Relaxed structures: NiMnSb

Hydrostatic pressure was applied to NiMnSb. The atoms and the lattice relaxed at each pressure.

NiMnSb (F-43m), spin-polarized, relaxed in PBE (CP2K):
{"group": "F-43m", "cell": {"a": 5.952}, "sites": [["Mn", "4d", 0.25, 0.25, 0.75], ["Ni", "4a", 0, 0, 0], ["Sb", "4c", 0.25, 0.25, 0.25]]}

NiMnSb (F-43m), at 5 GPa, spin-polarized, relaxed in PBEsol (VASP):
{"group": "F-43m", "cell": {"a": 5.75}, "sites": [["Mn", "4d", 0.25, 0.25, 0.75], ["Ni", "4a", 0, 0, 0], ["Sb", "4c", 0.25, 0.25, 0.25]]}

NiMnSb (F-43m), at 5 GPa, spin-polarized, relaxed in PBE (CP2K):
{"group": "F-43m", "cell": {"a": 5.868}, "sites": [["Mn", "4d", 0.25, 0.25, 0.75], ["Ni", "4a", 0, 0, 0], ["Sb", "4c", 0.25, 0.25, 0.25]]}

NiMnSb (F-43m), at 10 GPa, spin-polarized, relaxed in PBEsol (VASP):
{"group": "F-43m", "cell": {"a": 5.691}, "sites": [["Mn", "4d", 0.25, 0.25, 0.75], ["Ni", "4a", 0, 0, 0], ["Sb", "4c", 0.25, 0.25, 0.25]]}

NiMnSb (F-43m), at 10 GPa, spin-polarized, relaxed in PBE (CP2K):
{"group": "F-43m", "cell": {"a": 5.798}, "sites": [["Mn", "4d", 0.25, 0.25, 0.75], ["Ni", "4a", 0, 0, 0], ["Sb", "4c", 0.25, 0.25, 0.25]]}

NiMnSb (F-43m), at 15 GPa, spin-polarized, relaxed in PBEsol (VASP):
{"group": "F-43m", "cell": {"a": 5.639}, "sites": [["Mn", "4d", 0.25, 0.25, 0.75], ["Ni", "4a", 0, 0, 0], ["Sb", "4c", 0.25, 0.25, 0.25]]}

NiMnSb (F-43m), at 15 GPa, spin-polarized, relaxed in PBE (CP2K):
{"group": "F-43m", "cell": {"a": 5.74}, "sites": [["Mn", "4d", 0.25, 0.25, 0.75], ["Ni", "4a", 0, 0, 0], ["Sb", "4c", 0.25, 0.25, 0.25]]}

NiMnSb (F-43m), at 20 GPa, spin-polarized, relaxed in PBEsol (VASP):
{"group": "F-43m", "cell": {"a": 5.592}, "sites": [["Mn", "4d", 0.25, 0.25, 0.75], ["Ni", "4a", 0, 0, 0], ["Sb", "4c", 0.25, 0.25, 0.25]]}

NiMnSb (F-43m), at 20 GPa, spin-polarized, relaxed in PBE (CP2K):
{"group": "F-43m", "cell": {"a": 5.689}, "sites": [["Mn", "4d", 0.25, 0.25, 0.75], ["Ni", "4a", 0, 0, 0], ["Sb", "4c", 0.25, 0.25, 0.25]]}
